Relaxed structures: TiGeO4

Films of TiGeO4 with (100) faces were cut to different thicknesses. Each has the bulk's composition, and bare surfaces. Indices refer to the conventional cell of the ordered crystal (I-4m2). The in-plane lattice was held at the bulk's, and all atoms relaxed.

The (100) surface of TiGeO4 (I-4m2), 3.7 Å film, relaxed in r2SCAN (VASP):
12
Lattice="9.627 0 0 0 3.7083 0 0 0 14.8507" pbc="T T F"
O 0.902 0 5.93
O 6.356 1.854 6.438
O 2.894 1.854 6.605
Ge 2.463 0 6.84
O 4.24 0 7.257
Ti 4.806 1.854 7.341
Ti 9.619 0 7.509
O 9.054 1.854 7.593
Ge 7.276 1.854 8.011
O 7.708 0 8.246
O 1.542 0 8.413
O 5.715 1.854 8.921

The (100) surface of TiGeO4 (I-4m2), 5.6 Å film, relaxed in r2SCAN (VASP):
18
Lattice="9.627 0 0 0 3.7083 0 0 0 16.7015" pbc="T T F"
O 2.776 1.854 6.108
O 4.318 0 6.186
O 0.684 0 6.517
Ge 2.433 0 6.533
Ti 4.779 1.854 6.612
O 6.561 1.854 6.81
Ti 0.196 0 8.351
O 2.316 0 8.351
O 7.806 0 8.351
O 4.42 1.854 8.351
Ge 7.48 1.854 8.351
O 9.288 1.854 8.351
O 6.561 1.854 9.892
Ti 4.779 1.854 10.089
O 0.684 0 10.185
Ge 2.433 0 10.169
O 4.318 0 10.515
O 2.776 1.854 10.594

The (100) surface of TiGeO4 (I-4m2), 7.4 Å film, relaxed in r2SCAN (VASP):
24
Lattice="9.627 0 0 0 3.7083 0 0 0 18.5523" pbc="T T F"
O 0.725 0 6.385
O 4.332 0 6.414
O 2.831 1.854 6.354
O 6.637 1.854 6.479
Ge 2.481 0 6.682
Ti 4.874 1.854 6.745
Ti 9.621 0 8.068
O 9.081 1.854 8.123
O 7.578 0 8.229
Ge 7.205 1.854 8.256
O 2.067 0 8.442
O 5.143 1.854 8.516
O 0.329 0 10.037
O 6.881 1.854 10.11
Ge 2.391 0 10.297
O 2.765 1.854 10.323
O 4.268 0 10.429
Ti 4.808 1.854 10.485
Ti 0.06 0 11.808
Ge 7.294 1.854 11.87
O 1.824 0 12.074
O 9.146 1.854 12.139
O 7.644 0 12.198
O 5.539 1.854 12.168
